Relaxed structures: Na2AlNiO4

Hydrostatic pressure was applied to Na2AlNiO4. The atoms and the lattice relaxed at each pressure.

Na2AlNiO4 (P2/m), at 2 GPa, spin-polarized, not the ground state, relaxed in r2SCAN (VASP):
{"group": "P2/m", "cell": {"a": 4.916, "b": 2.932, "c": 5.44, "beta": 106.57}, "sites": [["Al", "1f", 0, 0.5, 0.5], ["Na", "1a", 0, 0, 0], ["Na", "1e", 0.5, 0.5, 0], ["Ni", "1g", 0.5, 0, 0.5], ["O", "2m", 0.2308, 0, 0.6893], ["O", "2n", 0.2526, 0.5, 0.3005]]}

Na2AlNiO4 (P2/m), at 2 GPa, spin-polarized, not the ground state, relaxed in PBEsol (VASP):
{"group": "P2/m", "cell": {"a": 4.95, "b": 2.913, "c": 5.489, "beta": 107.12}, "sites": [["Al", "1f", 0, 0.5, 0.5], ["Na", "1a", 0, 0, 0], ["Na", "1e", 0.5, 0.5, 0], ["Ni", "1g", 0.5, 0, 0.5], ["O", "2m", 0.2277, 0, 0.6911], ["O", "2n", 0.258, 0.5, 0.3055]]}

Na2AlNiO4 (P2/m), at 4 GPa, spin-polarized, not the ground state, relaxed in r2SCAN (VASP):
{"group": "P2/m", "cell": {"a": 4.9, "b": 2.92, "c": 5.414, "beta": 106.65}, "sites": [["Al", "1f", 0, 0.5, 0.5], ["Na", "1a", 0, 0, 0], ["Na", "1e", 0.5, 0.5, 0], ["Ni", "1g", 0.5, 0, 0.5], ["O", "2m", 0.231, 0, 0.6902], ["O", "2n", 0.2525, 0.5, 0.2997]]}

Na2AlNiO4 (P2/m), at 4 GPa, spin-polarized, not the ground state, relaxed in PBEsol (VASP):
{"group": "P2/m", "cell": {"a": 4.933, "b": 2.901, "c": 5.46, "beta": 107.18}, "sites": [["Al", "1f", 0, 0.5, 0.5], ["Na", "1a", 0, 0, 0], ["Na", "1e", 0.5, 0.5, 0], ["Ni", "1g", 0.5, 0, 0.5], ["O", "2m", 0.228, 0, 0.6921], ["O", "2n", 0.2578, 0.5, 0.3045]]}

Na2AlNiO4 (P2/m), at 6 GPa, spin-polarized, not the ground state, relaxed in r2SCAN (VASP):
{"group": "P2/m", "cell": {"a": 4.883, "b": 2.909, "c": 5.389, "beta": 106.71}, "sites": [["Al", "1f", 0, 0.5, 0.5], ["Na", "1a", 0, 0, 0], ["Na", "1e", 0.5, 0.5, 0], ["Ni", "1g", 0.5, 0, 0.5], ["O", "2m", 0.2313, 0, 0.691], ["O", "2n", 0.2524, 0.5, 0.2989]]}

Na2AlNiO4 (P2/m), at 6 GPa, spin-polarized, not the ground state, relaxed in PBEsol (VASP):
{"group": "P2/m", "cell": {"a": 4.916, "b": 2.89, "c": 5.432, "beta": 107.23}, "sites": [["Al", "1f", 0, 0.5, 0.5], ["Na", "1a", 0, 0, 0], ["Na", "1e", 0.5, 0.5, 0], ["Ni", "1g", 0.5, 0, 0.5], ["O", "2m", 0.2282, 0, 0.693], ["O", "2n", 0.2575, 0.5, 0.3035]]}
